Relaxed structures: Ba2ZrSnO6

In Ba2ZrSnO6, one Sn atom in 4 was replaced by Ti or Sb. All runs used one cell of 40 atoms, in which the atoms and the lattice relaxed.

Ti substituting for Sn in Ba2ZrSnO6 (Fm-3m), 1 in 4, relaxed in PBE (VASP):
{"group": "Pm-3m", "cell": {"a": 8.379}, "sites": [["Ba", "8g", 0.2478, 0.2478, 0.2478], ["O", "6e", 0, 0, 0.242], ["O", "6f", 0.2489, 0.5, 0.5], ["O", "12h", 0, 0.2496, 0.5], ["Sn", "3c", 0, 0.5, 0.5], ["Ti", "1a", 0, 0, 0], ["Zr", "1b", 0.5, 0.5, 0.5], ["Zr", "3d", 0, 0, 0.5]]}

Sb substituting for Sn in Ba2ZrSnO6 (Fm-3m), 1 in 4, spin-polarized, relaxed in PBE (VASP):
{"group": "Pm-3m", "cell": {"a": 8.445}, "sites": [["Ba", "8g", 0.2508, 0.2508, 0.2508], ["O", "6e", 0, 0, 0.2533], ["O", "6f", 0.2499, 0.5, 0.5], ["O", "12h", 0, 0.2508, 0.5], ["Sb", "1a", 0, 0, 0], ["Sn", "3c", 0, 0.5, 0.5], ["Zr", "1b", 0.5, 0.5, 0.5], ["Zr", "3d", 0, 0, 0.5]]}
